Computed properties of BaMgAsH (P4/nmm)

The starting structure is a calculated one, made by putting other elements into a structure from the Materials Project or the Crystallography Open Database and relaxing it with the learned potential PET-OMat.

How was it computed?
Our DFT code relaxed the cell in PBEsol, with our DFT code's soft PAW datasets, plane waves to 420 eV, Gaussian smearing of 0.1 eV. A copy was also relaxed with the hybrid HSE06 (our DFT code) and the machine-learned potential PET-MAD-S 1.6.

Computing times, on virtual CPUs of a shared AMD EPYC server
Method | k-points | One run
PBEsol (our DFT code) | 8×8×4 | 44 s on 1 CPU
r2SCAN (VASP) | 8×8×4 | not given
TASK (VASP) | 8×8×4 | not given
DD-RSH-CAM (our DFT code) | 4×4×2 | 66 s on 1 CPU
HSE06 (our DFT code) | 8×8×4 | 41 s on 6 CPUs
PET-MAD-S 1.6 | n/a | under 1 s on 1 CPU
One run is the wall time to compute the 8-atom cell from scratch, at fixed geometry with those k-points, plus any analysis of its bands, orbitals and charges, which differs between methods. One run of DD-RSH-CAM (our DFT code) leaves out the run for its permittivity.

Where are the atoms?
{"space_group": "P4/nmm (No. 129, origin choice 1)", "abc_angstrom": [4.39, 4.39, 9.23], "angles": [90, 90, 90], "sites": [["H", "2b", 0, 0, 0.5], ["Mg", "2a", 0, 0, 0], ["As", "2c", 0, 0.5, 0.1685], ["Ba", "2c", 0.5, 0, 0.3449]]}

Ba has 4 H at 2.62 Å.

What does the calculation predict?
Band gap (eV): PBEsol gives 1.13, HSE06 gives 1.99
Formation energy (eV/atom): PBEsol gives −0.836, HSE06 gives −0.940, PET-MAD-S 1.6 gives −0.992
Volume per atom (Å³): PBEsol gives 22.23, HSE06 gives 23.13, PET-MAD-S 1.6 gives 23.16
Bulk modulus (GPa): PBEsol gives 38, HSE06 gives 38, PET-MAD-S 1.6 gives 38
Harmonic-mean electron mass (m_e): PBEsol gives 0.577, HSE06 gives 0.548
Harmonic-mean hole mass (m_e): PBEsol gives 0.40, HSE06 gives 0.60

In PBEsol the gap is indirect; the valence edge is mainly As p.

What is known of its stability?
At 0 K, PBEsol finds no imaginary vibration at the zone centre.